Computed properties of Sn7Ge4Si (P3m1)

The starting structure is that of Sn (Fd-3m), with 1/3 of the Sn replaced by Ge and 1/12 of the Sn replaced by Si in one ordered arrangement.

The geometry is from r2SCAN (VASP, 520 eV cutoff) under symmetry constraints. Single-point runs followed with optB88-vdW (VASP). Values from PBEsol (GPAW) and the machine-learned potential PET-OMat-S follow a separate relaxation.

Computing times, on virtual CPUs of a shared AMD EPYC server
Method | k-points | One run
r2SCAN (VASP) | 8×8×2 | not given
r2SCAN (GPAW) | 8×8×2 | 13 min on 8 CPUs
PBEsol (GPAW) | 8×8×2 | 2 min on 8 CPUs
optB88-vdW (VASP) | 8×8×2 | not given
OFR2 (VASP) | 8×8×2 | not given
MS2 (VASP) | 8×8×2 | not given
HSE06 (VASP) | 8×8×2 | not given
PET-OMat-S | n/a | under 1 s on 1 CPU
One run is the wall time to compute the 12-atom cell from scratch, at fixed geometry with those k-points, plus any analysis of its bands, orbitals and charges, which differs between methods. HSE06 (VASP) takes its exact exchange from every second k-point along each axis.

The density of states is a broadened average over interpolated bands, and can be 20% or more from the value at the Fermi level itself.

Property | Method and value
Formation energy (eV/atom) | r2SCAN gives 0.100, PBEsol gives 0.085, PET-OMat-S gives 0.093
Volume per atom (Å³) | r2SCAN gives 29.68, PBEsol gives 29.31, PET-OMat-S gives 30.85
Bulk modulus (GPa) | PET-OMat-S gives 42
Density of states within 0.4 eV of E_F (states/eV per atom) | r2SCAN gives 0.09, PBEsol gives 0.13, optB88-vdW gives 0.13

It has no band gap in r2SCAN. It has none in HSE06 either.

At 0 K, PET-OMat-S finds no imaginary vibration in a supercell of 48 atoms. In r2SCAN it is unstable against its elements.

Trigonal, P3m1 (No. 156), with a = 4.372 Å, c = 21.514 Å
Si 1c (2/3, 1/3, 0.4613)
Ge 1b (1/3, 2/3, 0.4303), 1a (0, 0, 0.6230), 1b (1/3, 2/3, 0.7865), 1c (2/3, 1/3, 0.9501)
Sn 1c (2/3, 1/3, 0.0730), 1a (0, 0, 0.1247), 1a (0, 0, 0.2553), 1b (1/3, 2/3, 0.3067), 1c (2/3, 1/3, 0.5828), 1a (0, 0, 0.7464), 1b (1/3, 2/3, 0.9099)